Relaxed structures: Ga3PAs2

In Ga3PAs2, every Ga atom was replaced by Al or In. Each began in the structure of Ga3PAs2, and the atoms and the lattice relaxed within its symmetry.

Ga3PAs2 (I-4m2), relaxed in PBEsol (GPAW):
{"group": "I-4m2", "cell": {"a": 3.978, "c": 16.827}, "sites": [["As", "4f", 0, 0.5, 0.5852], ["Ga", "2a", 0, 0, 0], ["Ga", "4e", 0, 0, 0.3296], ["P", "2c", 0, 0.5, 0.25]]}

Ga3PAs2 (I-4m2), relaxed in r2SCAN (GPAW):
{"group": "I-4m2", "cell": {"a": 3.97, "c": 16.811}, "sites": [["As", "4f", 0, 0.5, 0.5851], ["Ga", "2a", 0, 0, 0], ["Ga", "4e", 0, 0, 0.3298], ["P", "2c", 0, 0.5, 0.25]]}

Al3PAs2 (I-4m2), relaxed in r2SCAN (GPAW):
{"group": "I-4m2", "cell": {"a": 3.973, "c": 16.828}, "sites": [["Al", "2a", 0, 0, 0], ["Al", "4e", 0, 0, 0.3296], ["As", "4f", 0, 0.5, 0.5852], ["P", "2c", 0, 0.5, 0.25]]}

Al3PAs2 (I-4m2), held on the lattice of Ga3PAs2, relaxed in PBE (VASP):
{"group": "I-4m2", "cell": {"a": 4.009, "c": 16.969}, "sites": [["Al", "2a", 0, 0, 0], ["Al", "4e", 0, 0, 0.3292], ["As", "4f", 0, 0.5, 0.5854], ["P", "2c", 0, 0.5, 0.25]]}

Al3PAs2 (I-4m2), held on the lattice of Ga3PAs2, relaxed in PBEsol (GPAW):
{"group": "I-4m2", "cell": {"a": 3.978, "c": 16.828}, "sites": [["Al", "2a", 0, 0, 0], ["Al", "4e", 0, 0, 0.3294], ["As", "4f", 0, 0.5, 0.5853], ["P", "2c", 0, 0.5, 0.25]]}

Al3PAs2 (I-4m2), held on the lattice of Ga3PAs2, relaxed in r2SCAN (GPAW):
{"group": "I-4m2", "cell": {"a": 3.97, "c": 16.811}, "sites": [["Al", "2a", 0, 0, 0], ["Al", "4e", 0, 0, 0.3296], ["As", "4f", 0, 0.5, 0.5852], ["P", "2c", 0, 0.5, 0.25]]}

Al3PAs2 (I-4m2), held on the lattice of Ga3PAs2, relaxed in LDA (CP2K):
{"group": "I-4m2", "cell": {"a": 3.926, "c": 16.615}, "sites": [["Al", "2a", 0, 0, 0], ["Al", "4e", 0, 0, 0.3295], ["As", "4f", 0, 0.5, 0.5852], ["P", "2c", 0, 0.5, 0.25]]}
